Magnetic moments of CaCoC2O6 (R-3)

The starting structure is that of CaMgC2O6 (R-3), with Mg replaced by Co.

Method
VASP relaxed the atoms and the lattice in PBE+U, with PBE PAW potentials (C, O, Ca_pv, Co), a 520 eV cutoff, Gaussian smearing of 0.05 eV, U = 3.32 eV on Co d and 5×5×5 k-points along the computed cell's own vectors. r2SCAN was run once at that geometry, with no U, from the same starting spins. The spins are collinear and spin–orbit coupling is left out, so no moment has an orbital part. An atom's moment is the part within a sphere round it, so the atoms' moments needn't add up to the cell's. In a test, such moments on V to Ni lay typically 0.2 to 0.4 μB from measured ordered moments. In a test, a search of spin orders like the one below ended with antiparallel spins for three in four known antiferromagnets, and with parallel ones for seven in eight ferromagnets.

Computing times, on virtual CPUs of a shared server
Method | k-points | Work | Runs | Total CPU time
PBE+U (VASP) | 5×5×5 | 1 cell of 10 atoms, relaxed | 6 | 96 min
r2SCAN (VASP) | 5×5×5 | 1 cell of 10 atoms, fixed geometry | 1 | 5.9 min
A total includes any relaxation, mostly from another method's geometry, and further runs for band edges, spin states, other properties or references, whose cells and meshes can differ.

The PBE+U formation energy is against the pure elements, each relaxed by the same method but with no U on Co. It includes the fitted corrections of Wang et al. (2021) that the Materials Project uses: −0.687 eV for each O and −1.638 eV for each Co. In a test on known compounds, such values lay typically 0.05 eV per atom from measured enthalpies, and over 0.18 in one case of ten. It doesn't show whether the crystal is stable against other compounds.

Structure
The crystal is trigonal (R-3). Its 10-atom cell in extended XYZ format, in Å:
10
Lattice="2.4356 4.2185 0 -2.4356 4.2185 0 0 -2.8123 5.3817" pbc="T T T"
C 0 0 3.91
C 0 5.625 1.472
O 1.698 3.149 3.93
O -1.141 4.115 3.93
O -0.557 1.173 3.93
O -1.698 2.476 1.452
O 1.141 1.51 1.452
O 0.557 4.451 1.452
Ca 0 0 0
Co 0 2.812 2.691

Spin moments in μB, in the same order of atoms:
PBE+U: 0.01 0.01 0.03 0.03 0.03 0.03 0.03 0.03 0.00 2.76
r2SCAN: 0.01 0.01 0.04 0.04 0.04 0.04 0.04 0.04 0.00 2.72

Results
Net spin moment of the 10-atom cell: PBE+U gives 3.00 μB, r2SCAN gives 3.00 μB
Formation energy: PBE+U gives −2.187 eV/atom
Volume: PBE+U gives 11.06 Å³ per atom

In PBE+U the state given has parallel spins, and a gap at the computed k-points. Its spins started with sizes of 4 μB on Co. The crystal was first relaxed from a start with parallel spins, and two other patterns of signs were then tried at that geometry. The first state is the one given. The nearest other had antiparallel spins that cancel, and lay within 1 meV per atom of Co of it, above or below. So small a difference leaves the true order open. The relaxation kept the symmetry of the atoms and their starting spins. Any distortions of under 0.02 Å were then averaged out.